Relaxed structures: Sr2Pt3AuSi4

In Sr2Pt3AuSi4, one Au atom in 4 was replaced by Li, Ga or Hg. All runs used one cell of 40 atoms, in which the atoms and the lattice relaxed.

Sr2Pt3AuSi4 (P-4m2), relaxed in r2SCAN (our DFT code):
{"group": "P-4m2", "cell": {"a": 4.337, "c": 9.929}, "sites": [["Au", "1b", 0.5, 0.5, 0], ["Pt", "1a", 0, 0, 0], ["Pt", "2g", 0, 0.5, 0.6185], ["Si", "1c", 0.5, 0.5, 0.5], ["Si", "1d", 0, 0, 0.5], ["Si", "2g", 0, 0.5, 0.8667], ["Sr", "2g", 0, 0.5, 0.255]]}

Sr2Pt3AuSi4 (P-4m2), relaxed in PBEsol (our DFT code):
{"group": "P-4m2", "cell": {"a": 4.304, "c": 9.888}, "sites": [["Au", "1b", 0.5, 0.5, 0], ["Pt", "1a", 0, 0, 0], ["Pt", "2g", 0, 0.5, 0.6193], ["Si", "1c", 0.5, 0.5, 0.5], ["Si", "1d", 0, 0, 0.5], ["Si", "2g", 0, 0.5, 0.8661], ["Sr", "2g", 0, 0.5, 0.2553]]}

Sr2Pt3AuSi4 (P-4m2), relaxed in N12 (VASP):
{"group": "P-4m2", "cell": {"a": 4.293, "c": 9.788}, "sites": [["Au", "1b", 0.5, 0.5, 0], ["Pt", "1a", 0, 0, 0], ["Pt", "2g", 0, 0.5, 0.619], ["Si", "1c", 0.5, 0.5, 0.5], ["Si", "1d", 0, 0, 0.5], ["Si", "2g", 0, 0.5, 0.8659], ["Sr", "2g", 0, 0.5, 0.2567]]}

Sr2Pt3AuSi4 (P-4m2), relaxed in r2SCAN+rVV10 (our DFT code):
{"group": "P-4m2", "cell": {"a": 4.319, "c": 9.905}, "sites": [["Au", "1b", 0.5, 0.5, 0], ["Pt", "1a", 0, 0, 0], ["Pt", "2g", 0, 0.5, 0.619], ["Si", "1c", 0.5, 0.5, 0.5], ["Si", "1d", 0, 0, 0.5], ["Si", "2g", 0, 0.5, 0.8663], ["Sr", "2g", 0, 0.5, 0.2549]]}

Sr2Pt3AuSi4 (P-4m2), relaxed in HSE06 (our DFT code):
{"group": "P-4m2", "cell": {"a": 4.336, "c": 9.889}, "sites": [["Au", "1b", 0.5, 0.5, 0], ["Pt", "1a", 0, 0, 0], ["Pt", "2g", 0, 0.5, 0.6181], ["Si", "1c", 0.5, 0.5, 0.5], ["Si", "1d", 0, 0, 0.5], ["Si", "2g", 0, 0.5, 0.867], ["Sr", "2g", 0, 0.5, 0.256]]}

Li substituting for Au in Sr2Pt3AuSi4 (P-4m2), 1 in 4, relaxed in r2SCAN (our DFT code):
{"group": "I-4m2", "cell": {"a": 8.683, "c": 19.784}, "sites": [["Au", "2b", 0, 0, 0.5], ["Au", "4f", 0, 0.5, 0.0013], ["Li", "2a", 0, 0, 0], ["Pt", "8g", 0.2399, 0.2399, 0], ["Pt", "8i", 0, 0.2495, 0.1911], ["Pt", "8i", 0, 0.251, 0.6903], ["Si", "2c", 0, 0.5, 0.25], ["Si", "2d", 0, 0.5, 0.75], ["Si", "4e", 0, 0, 0.2513], ["Si", "8h", 0.2494, 0.2506, 0.75], ["Si", "8i", 0, 0.2487, 0.5656], ["Si", "8i", 0, 0.2559, 0.0667], ["Sr", "8i", 0, 0.2489, 0.3729], ["Sr", "8i", 0, 0.2498, 0.873]]}

Li substituting for Au in Sr2Pt3AuSi4 (P-4m2), 1 in 4, relaxed in PBEsol (our DFT code):
{"group": "I-4m2", "cell": {"a": 8.609, "c": 19.728}, "sites": [["Au", "2b", 0, 0, 0.5], ["Au", "4f", 0, 0.5, 0.0012], ["Li", "2a", 0, 0, 0], ["Pt", "8g", 0.2419, 0.2419, 0], ["Pt", "8i", 0, 0.2494, 0.1908], ["Pt", "8i", 0, 0.2511, 0.6897], ["Si", "2c", 0, 0.5, 0.25], ["Si", "2d", 0, 0.5, 0.75], ["Si", "4e", 0, 0, 0.2514], ["Si", "8h", 0.2492, 0.2508, 0.75], ["Si", "8i", 0, 0.249, 0.5659], ["Si", "8i", 0, 0.2549, 0.0671], ["Sr", "8i", 0, 0.2493, 0.3726], ["Sr", "8i", 0, 0.2494, 0.8729]]}

Li substituting for Au in Sr2Pt3AuSi4 (P-4m2), 1 in 4, relaxed in N12 (VASP):
{"group": "I-4m2", "cell": {"a": 8.576, "c": 19.539}, "sites": [["Au", "2b", 0, 0, 0.5], ["Au", "4f", 0, 0.5, 0.0011], ["Li", "2a", 0, 0, 0], ["Pt", "8g", 0.2416, 0.2416, 0], ["Pt", "8i", 0, 0.2496, 0.1909], ["Pt", "8i", 0, 0.251, 0.6898], ["Si", "2c", 0, 0.5, 0.25], ["Si", "2d", 0, 0.5, 0.75], ["Si", "4e", 0, 0, 0.2514], ["Si", "8h", 0.2493, 0.2507, 0.75], ["Si", "8i", 0, 0.2491, 0.566], ["Si", "8i", 0, 0.2518, 0.0669], ["Sr", "8i", 0, 0.2488, 0.8722], ["Sr", "8i", 0, 0.2499, 0.3721]]}

Li substituting for Au in Sr2Pt3AuSi4 (P-4m2), 1 in 4, relaxed in r2SCAN+rVV10 (our DFT code):
{"group": "I-4m2", "cell": {"a": 8.645, "c": 19.748}, "sites": [["Au", "2b", 0, 0, 0.5], ["Au", "4f", 0, 0.5, 0.0013], ["Li", "2a", 0, 0, 0], ["Pt", "8g", 0.2409, 0.2409, 0], ["Pt", "8i", 0, 0.2495, 0.1909], ["Pt", "8i", 0, 0.2511, 0.69], ["Si", "2c", 0, 0.5, 0.25], ["Si", "2d", 0, 0.5, 0.75], ["Si", "4e", 0, 0, 0.2514], ["Si", "8h", 0.2493, 0.2507, 0.75], ["Si", "8i", 0, 0.2488, 0.5658], ["Si", "8i", 0, 0.2554, 0.0669], ["Sr", "8i", 0, 0.2491, 0.3729], ["Sr", "8i", 0, 0.2496, 0.8731]]}

Li substituting for Au in Sr2Pt3AuSi4 (P-4m2), 1 in 4, relaxed in HSE06 (our DFT code):
{"group": "I-4m2", "cell": {"a": 8.672, "c": 19.734}, "sites": [["Au", "2b", 0, 0, 0.5], ["Au", "4f", 0, 0.5, 0.0009], ["Li", "2a", 0, 0, 0], ["Pt", "8g", 0.2401, 0.2401, 0], ["Pt", "8i", 0, 0.2494, 0.1912], ["Pt", "8i", 0, 0.2511, 0.6905], ["Si", "2c", 0, 0.5, 0.25], ["Si", "2d", 0, 0.5, 0.75], ["Si", "4e", 0, 0, 0.2515], ["Si", "8h", 0.2495, 0.2505, 0.75], ["Si", "8i", 0, 0.2482, 0.5657], ["Si", "8i", 0, 0.256, 0.0665], ["Sr", "8i", 0, 0.249, 0.3724], ["Sr", "8i", 0, 0.2495, 0.8725]]}

Ga substituting for Au in Sr2Pt3AuSi4 (P-4m2), 1 in 4, relaxed in r2SCAN (our DFT code):
{"group": "I-4m2", "cell": {"a": 8.642, "c": 19.944}, "sites": [["Au", "2b", 0, 0, 0.5], ["Au", "4f", 0, 0.5, 0.5003], ["Ga", "2a", 0, 0, 0], ["Pt", "8g", 0.2477, 0.2477, 0.5], ["Pt", "8i", 0, 0.2496, 0.1911], ["Pt", "8i", 0, 0.2507, 0.6903], ["Si", "2c", 0, 0.5, 0.25], ["Si", "2d", 0, 0.5, 0.75], ["Si", "4e", 0, 0, 0.2507], ["Si", "8h", 0.2497, 0.2503, 0.75], ["Si", "8i", 0, 0.2489, 0.0675], ["Si", "8i", 0, 0.2494, 0.5673], ["Sr", "8i", 0, 0.2477, 0.8732], ["Sr", "8i", 0, 0.2509, 0.3723]]}

Ga substituting for Au in Sr2Pt3AuSi4 (P-4m2), 1 in 4, relaxed in PBEsol (our DFT code):
{"group": "I-4m2", "cell": {"a": 8.579, "c": 19.854}, "sites": [["Au", "2b", 0, 0, 0.5], ["Au", "4f", 0, 0.5, 0.5003], ["Ga", "2a", 0, 0, 0], ["Pt", "8g", 0.2478, 0.2478, 0.5], ["Pt", "8i", 0, 0.2497, 0.1907], ["Pt", "8i", 0, 0.2508, 0.6899], ["Si", "2c", 0, 0.5, 0.25], ["Si", "2d", 0, 0.5, 0.75], ["Si", "4e", 0, 0, 0.2507], ["Si", "8h", 0.2496, 0.2504, 0.75], ["Si", "8i", 0, 0.2495, 0.5676], ["Si", "8i", 0, 0.2496, 0.0677], ["Sr", "8i", 0, 0.2474, 0.8731], ["Sr", "8i", 0, 0.2507, 0.3721]]}

Ga substituting for Au in Sr2Pt3AuSi4 (P-4m2), 1 in 4, relaxed in N12 (VASP):
{"group": "I-4m2", "cell": {"a": 8.543, "c": 19.699}, "sites": [["Au", "2b", 0, 0, 0.5], ["Au", "4f", 0, 0.5, 0.5001], ["Ga", "2a", 0, 0, 0], ["Pt", "8g", 0.2489, 0.2489, 0.5], ["Pt", "8i", 0, 0.2496, 0.1909], ["Pt", "8i", 0, 0.2509, 0.6899], ["Si", "2c", 0, 0.5, 0.25], ["Si", "2d", 0, 0.5, 0.75], ["Si", "4e", 0, 0, 0.2509], ["Si", "8h", 0.2495, 0.2505, 0.75], ["Si", "8i", 0, 0.2484, 0.0681], ["Si", "8i", 0, 0.2495, 0.5678], ["Sr", "8i", 0, 0.2469, 0.8725], ["Sr", "8i", 0, 0.251, 0.3716]]}

Ga substituting for Au in Sr2Pt3AuSi4 (P-4m2), 1 in 4, relaxed in r2SCAN+rVV10 (our DFT code):
{"group": "I-4m2", "cell": {"a": 8.608, "c": 19.893}, "sites": [["Au", "2b", 0, 0, 0.5], ["Au", "4f", 0, 0.5, 0.5003], ["Ga", "2a", 0, 0, 0], ["Pt", "8g", 0.2477, 0.2477, 0.5], ["Pt", "8i", 0, 0.2497, 0.1908], ["Pt", "8i", 0, 0.2507, 0.6901], ["Si", "2c", 0, 0.5, 0.25], ["Si", "2d", 0, 0.5, 0.75], ["Si", "4e", 0, 0, 0.2507], ["Si", "8h", 0.2497, 0.2503, 0.75], ["Si", "8i", 0, 0.2489, 0.0676], ["Si", "8i", 0, 0.2494, 0.5675], ["Sr", "8i", 0, 0.2477, 0.8732], ["Sr", "8i", 0, 0.2509, 0.3724]]}

Ga substituting for Au in Sr2Pt3AuSi4 (P-4m2), 1 in 4, relaxed in HSE06 (our DFT code):
{"group": "I-4m2", "cell": {"a": 8.627, "c": 19.922}, "sites": [["Au", "2b", 0, 0, 0.5], ["Au", "4f", 0, 0.5, 0.5001], ["Ga", "2a", 0, 0, 0], ["Pt", "8g", 0.2467, 0.2467, 0.5], ["Pt", "8i", 0, 0.2495, 0.1914], ["Pt", "8i", 0, 0.2509, 0.6903], ["Si", "2c", 0, 0.5, 0.25], ["Si", "2d", 0, 0.5, 0.75], ["Si", "4e", 0, 0, 0.2509], ["Si", "8h", 0.2495, 0.2505, 0.75], ["Si", "8i", 0, 0.2494, 0.0678], ["Si", "8i", 0, 0.2496, 0.5675], ["Sr", "8i", 0, 0.2471, 0.8728], ["Sr", "8i", 0, 0.251, 0.3717]]}

Hg substituting for Au in Sr2Pt3AuSi4 (P-4m2), 1 in 4, relaxed in r2SCAN (our DFT code):
{"group": "I-4m2", "cell": {"a": 8.686, "c": 19.909}, "sites": [["Au", "2b", 0, 0, 0.5], ["Au", "4f", 0, 0.5, 0.0001], ["Hg", "2a", 0, 0, 0], ["Pt", "8g", 0.244, 0.244, 0.5], ["Pt", "8i", 0, 0.2501, 0.1917], ["Pt", "8i", 0, 0.2507, 0.6906], ["Si", "2c", 0, 0.5, 0.25], ["Si", "2d", 0, 0.5, 0.75], ["Si", "4e", 0, 0, 0.2503], ["Si", "8h", 0.2493, 0.2507, 0.75], ["Si", "8i", 0, 0.2518, 0.567], ["Si", "8i", 0, 0.2574, 0.0689], ["Sr", "8i", 0, 0.2488, 0.8727], ["Sr", "8i", 0, 0.2492, 0.3718]]}

Hg substituting for Au in Sr2Pt3AuSi4 (P-4m2), 1 in 4, relaxed in PBEsol (our DFT code):
{"group": "I-4m2", "cell": {"a": 8.621, "c": 19.822}, "sites": [["Au", "2b", 0, 0, 0.5], ["Au", "4f", 0, 0.5, 0.5003], ["Hg", "2a", 0, 0, 0], ["Pt", "8g", 0.2451, 0.2451, 0.5], ["Pt", "8i", 0, 0.2501, 0.1913], ["Pt", "8i", 0, 0.2506, 0.6903], ["Si", "2c", 0, 0.5, 0.25], ["Si", "2d", 0, 0.5, 0.75], ["Si", "4e", 0, 0, 0.2503], ["Si", "8h", 0.2494, 0.2506, 0.75], ["Si", "8i", 0, 0.2513, 0.5674], ["Si", "8i", 0, 0.2574, 0.0689], ["Sr", "8i", 0, 0.2489, 0.8724], ["Sr", "8i", 0, 0.2493, 0.3717]]}

Hg substituting for Au in Sr2Pt3AuSi4 (P-4m2), 1 in 4, relaxed in N12 (VASP):
{"group": "I-4m2", "cell": {"a": 8.588, "c": 19.675}, "sites": [["Au", "2b", 0, 0, 0.5], ["Au", "4f", 0, 0.5, 0.5004], ["Hg", "2a", 0, 0, 0], ["Pt", "8g", 0.2462, 0.2462, 0.5], ["Pt", "8i", 0, 0.2501, 0.1916], ["Pt", "8i", 0, 0.2507, 0.6902], ["Si", "2c", 0, 0.5, 0.25], ["Si", "2d", 0, 0.5, 0.75], ["Si", "4e", 0, 0, 0.2505], ["Si", "8h", 0.2492, 0.2508, 0.75], ["Si", "8i", 0, 0.2511, 0.5675], ["Si", "8i", 0, 0.2578, 0.0695], ["Sr", "8i", 0, 0.2488, 0.8716], ["Sr", "8i", 0, 0.2494, 0.3712]]}

Hg substituting for Au in Sr2Pt3AuSi4 (P-4m2), 1 in 4, relaxed in r2SCAN+rVV10 (our DFT code):
{"group": "I-4m2", "cell": {"a": 8.652, "c": 19.86}, "sites": [["Au", "2b", 0, 0, 0.5], ["Au", "4f", 0, 0.5, 0.5], ["Hg", "2a", 0, 0, 0], ["Pt", "8g", 0.2445, 0.2445, 0.5], ["Pt", "8i", 0, 0.2501, 0.1915], ["Pt", "8i", 0, 0.2507, 0.6903], ["Si", "2c", 0, 0.5, 0.25], ["Si", "2d", 0, 0.5, 0.75], ["Si", "4e", 0, 0, 0.2503], ["Si", "8h", 0.2493, 0.2507, 0.75], ["Si", "8i", 0, 0.2516, 0.5672], ["Si", "8i", 0, 0.2573, 0.0689], ["Sr", "8i", 0, 0.2488, 0.8727], ["Sr", "8i", 0, 0.2492, 0.3719]]}

Hg substituting for Au in Sr2Pt3AuSi4 (P-4m2), 1 in 4, relaxed in HSE06 (our DFT code):
{"group": "I-4m2", "cell": {"a": 8.674, "c": 19.878}, "sites": [["Au", "2b", 0, 0, 0.5], ["Au", "4f", 0, 0.5, 0.0004], ["Hg", "2a", 0, 0, 0], ["Pt", "8g", 0.2423, 0.2423, 0.5], ["Pt", "8i", 0, 0.25, 0.1921], ["Pt", "8i", 0, 0.2508, 0.6905], ["Si", "2c", 0, 0.5, 0.25], ["Si", "2d", 0, 0.5, 0.75], ["Si", "4e", 0, 0, 0.2504], ["Si", "8h", 0.249, 0.251, 0.75], ["Si", "8i", 0, 0.2525, 0.567], ["Si", "8i", 0, 0.2574, 0.0691], ["Sr", "8i", 0, 0.2482, 0.8723], ["Sr", "8i", 0, 0.2497, 0.3712]]}
